Relaxed structures: ZnSiO3

In ZnSiO3, one Si atom in 8 was replaced by Ge or Sb. All runs used one cell of 40 atoms, in which the atoms and the lattice relaxed.

ZnSiO3 (R-3), relaxed in r2SCAN+rVV10:
{"group": "R-3", "cell": {"a": 4.74, "c": 13.715}, "sites": [["O", "18f", 0.0091, 0.6276, 0.9278], ["Si", "6c", 0, 0, 0.34], ["Zn", "6c", 0, 0, 0.1324]]}

Ge substituting for Si in ZnSiO3 (R-3), 1 in 8, relaxed in HSE06:
{"group": "R3", "cell": {"a": 9.544, "c": 13.828}, "sites": [["Ge", "3a", 0, 0, 0.6574], ["O", "9b", 0.0044, 0.313, 0.0711], ["O", "9b", 0.0062, 0.8152, 0.0726], ["O", "9b", 0.0228, 0.8533, 0.7397], ["O", "9b", 0.0243, 0.6699, 0.5964], ["O", "9b", 0.0281, 0.1819, 0.591], ["O", "9b", 0.1489, 0.4791, 0.5964], ["O", "9b", 0.1619, 0.0202, 0.2621], ["O", "9b", 0.1712, 0.1458, 0.4051], ["Si", "3a", 0, 0, 0.3398], ["Si", "9b", 0.1662, 0.3335, 0.9943], ["Si", "9b", 0.1686, 0.8307, 0.673], ["Zn", "3a", 0, 0, 0.1315], ["Zn", "3a", 0, 0, 0.8684], ["Zn", "9b", 0.0019, 0.4999, 0.1309], ["Zn", "9b", 0.0039, 0.5041, 0.8685]]}

Ge substituting for Si in ZnSiO3 (R-3), 1 in 8, relaxed in PBEsol:
{"group": "R3", "cell": {"a": 9.575, "c": 13.774}, "sites": [["Ge", "3a", 0, 0, 0.6568], ["O", "9b", 0.0045, 0.3134, 0.0719], ["O", "9b", 0.0064, 0.8156, 0.0734], ["O", "9b", 0.0225, 0.8531, 0.7407], ["O", "9b", 0.0242, 0.6701, 0.5957], ["O", "9b", 0.028, 0.1827, 0.59], ["O", "9b", 0.1494, 0.4795, 0.5957], ["O", "9b", 0.1617, 0.0198, 0.2614], ["O", "9b", 0.1714, 0.1462, 0.4058], ["Si", "3a", 0, 0, 0.34], ["Si", "9b", 0.1662, 0.3335, 0.9941], ["Si", "9b", 0.1687, 0.8307, 0.6732], ["Zn", "3a", 0, 0, 0.1315], ["Zn", "3a", 0, 0, 0.8681], ["Zn", "9b", 0.0018, 0.4999, 0.1306], ["Zn", "9b", 0.004, 0.5044, 0.8687]]}

Ge substituting for Si in ZnSiO3 (R-3), 1 in 8, relaxed in r2SCAN:
{"group": "R3", "cell": {"a": 9.552, "c": 13.786}, "sites": [["Ge", "3a", 0, 0, 0.657], ["O", "9b", 0.0044, 0.3133, 0.0715], ["O", "9b", 0.0061, 0.8155, 0.0729], ["O", "9b", 0.0225, 0.8531, 0.7402], ["O", "9b", 0.0241, 0.6699, 0.596], ["O", "9b", 0.0278, 0.182, 0.5906], ["O", "9b", 0.1492, 0.4794, 0.596], ["O", "9b", 0.1619, 0.0199, 0.2618], ["O", "9b", 0.1712, 0.1461, 0.4054], ["Si", "3a", 0, 0, 0.3401], ["Si", "9b", 0.1662, 0.3335, 0.9939], ["Si", "9b", 0.1687, 0.8307, 0.6733], ["Zn", "3a", 0, 0, 0.1321], ["Zn", "3a", 0, 0, 0.8676], ["Zn", "9b", 0.0018, 0.4998, 0.1313], ["Zn", "9b", 0.0039, 0.5042, 0.868]]}

Ge substituting for Si in ZnSiO3 (R-3), 1 in 8, relaxed in r2SCAN+rVV10:
{"group": "R3", "cell": {"a": 9.537, "c": 13.726}, "sites": [["Ge", "3a", 0, 0, 0.6568], ["O", "9b", 0.0045, 0.3133, 0.0718], ["O", "9b", 0.0061, 0.8155, 0.0732], ["O", "9b", 0.0226, 0.8532, 0.7406], ["O", "9b", 0.0241, 0.6701, 0.5957], ["O", "9b", 0.0276, 0.182, 0.5904], ["O", "9b", 0.1492, 0.4794, 0.5956], ["O", "9b", 0.1619, 0.0199, 0.2615], ["O", "9b", 0.1713, 0.1463, 0.4057], ["Si", "3a", 0, 0, 0.3404], ["Si", "9b", 0.1663, 0.3335, 0.9937], ["Si", "9b", 0.1688, 0.8308, 0.6735], ["Zn", "3a", 0, 0, 0.1325], ["Zn", "3a", 0, 0, 0.8672], ["Zn", "9b", 0.0015, 0.4997, 0.1316], ["Zn", "9b", 0.0038, 0.5042, 0.8677]]}

Sb substituting for Si in ZnSiO3 (R-3), 1 in 8, spin-polarized, relaxed in HSE06:
{"group": "R3", "cell": {"a": 9.679, "c": 13.864}, "sites": [["O", "9b", 0.0036, 0.1779, 0.9349], ["O", "9b", 0.0058, 0.3121, 0.0713], ["O", "9b", 0.0067, 0.8149, 0.0764], ["O", "9b", 0.0253, 0.6695, 0.599], ["O", "9b", 0.0286, 0.8518, 0.7389], ["O", "9b", 0.0339, 0.2119, 0.5843], ["O", "9b", 0.162, 0.0232, 0.2636], ["O", "9b", 0.1706, 0.1455, 0.4061], ["Sb", "3a", 0, 0, 0.6437], ["Si", "3a", 0, 0, 0.3406], ["Si", "9b", 0.1661, 0.8326, 0.9959], ["Si", "9b", 0.1723, 0.3479, 0.673], ["Zn", "3a", 0, 0, 0.1292], ["Zn", "3a", 0, 0, 0.8668], ["Zn", "9b", 0.0016, 0.499, 0.1273], ["Zn", "9b", 0.0142, 0.5122, 0.8693]]}

Sb substituting for Si in ZnSiO3 (R-3), 1 in 8, spin-polarized, relaxed in PBEsol:
{"group": "R3", "cell": {"a": 9.706, "c": 13.821}, "sites": [["O", "9b", 0.0028, 0.1777, 0.934], ["O", "9b", 0.0052, 0.3128, 0.0716], ["O", "9b", 0.0077, 0.8161, 0.0771], ["O", "9b", 0.0247, 0.6691, 0.5986], ["O", "9b", 0.0289, 0.8507, 0.7408], ["O", "9b", 0.0346, 0.2112, 0.5824], ["O", "9b", 0.1617, 0.0222, 0.2629], ["O", "9b", 0.1709, 0.1452, 0.407], ["Sb", "3a", 0, 0, 0.6436], ["Si", "3a", 0, 0, 0.3409], ["Si", "9b", 0.1668, 0.3337, 0.9958], ["Si", "9b", 0.173, 0.3481, 0.6734], ["Zn", "3a", 0, 0, 0.1301], ["Zn", "3a", 0, 0, 0.8663], ["Zn", "9b", 0.001, 0.4995, 0.1266], ["Zn", "9b", 0.0134, 0.5123, 0.8695]]}

Sb substituting for Si in ZnSiO3 (R-3), 1 in 8, spin-polarized, relaxed in r2SCAN:
{"group": "R3", "cell": {"a": 9.69, "c": 13.807}, "sites": [["O", "9b", 0.0037, 0.1775, 0.9345], ["O", "9b", 0.006, 0.3122, 0.0719], ["O", "9b", 0.0065, 0.815, 0.0769], ["O", "9b", 0.0252, 0.6696, 0.5985], ["O", "9b", 0.0286, 0.8521, 0.7391], ["O", "9b", 0.0336, 0.2131, 0.5839], ["O", "9b", 0.162, 0.023, 0.2633], ["O", "9b", 0.1707, 0.1459, 0.4068], ["Sb", "3a", 0, 0, 0.642], ["Si", "3a", 0, 0, 0.3413], ["Si", "9b", 0.166, 0.8325, 0.9956], ["Si", "9b", 0.1722, 0.3482, 0.6734], ["Zn", "3a", 0, 0, 0.1302], ["Zn", "3a", 0, 0, 0.8654], ["Zn", "9b", 0.0003, 0.4986, 0.1274], ["Zn", "9b", 0.0141, 0.5124, 0.869]]}

Sb substituting for Si in ZnSiO3 (R-3), 1 in 8, spin-polarized, relaxed in r2SCAN+rVV10:
{"group": "R3", "cell": {"a": 9.674, "c": 13.734}, "sites": [["O", "9b", 0.0038, 0.1774, 0.9341], ["O", "9b", 0.0063, 0.8149, 0.0771], ["O", "9b", 0.0063, 0.3122, 0.0724], ["O", "9b", 0.0254, 0.6701, 0.5981], ["O", "9b", 0.0287, 0.8525, 0.7393], ["O", "9b", 0.0329, 0.2133, 0.5841], ["O", "9b", 0.162, 0.0232, 0.2631], ["O", "9b", 0.1707, 0.1463, 0.4073], ["Sb", "3a", 0, 0, 0.6409], ["Si", "3a", 0, 0, 0.3417], ["Si", "9b", 0.1658, 0.8324, 0.9954], ["Si", "9b", 0.172, 0.3482, 0.6736], ["Zn", "3a", 0, 0, 0.1307], ["Zn", "3a", 0, 0, 0.8641], ["Zn", "9b", 0.0142, 0.5125, 0.8687], ["Zn", "9b", 0.1654, 0.3339, 0.4611]]}
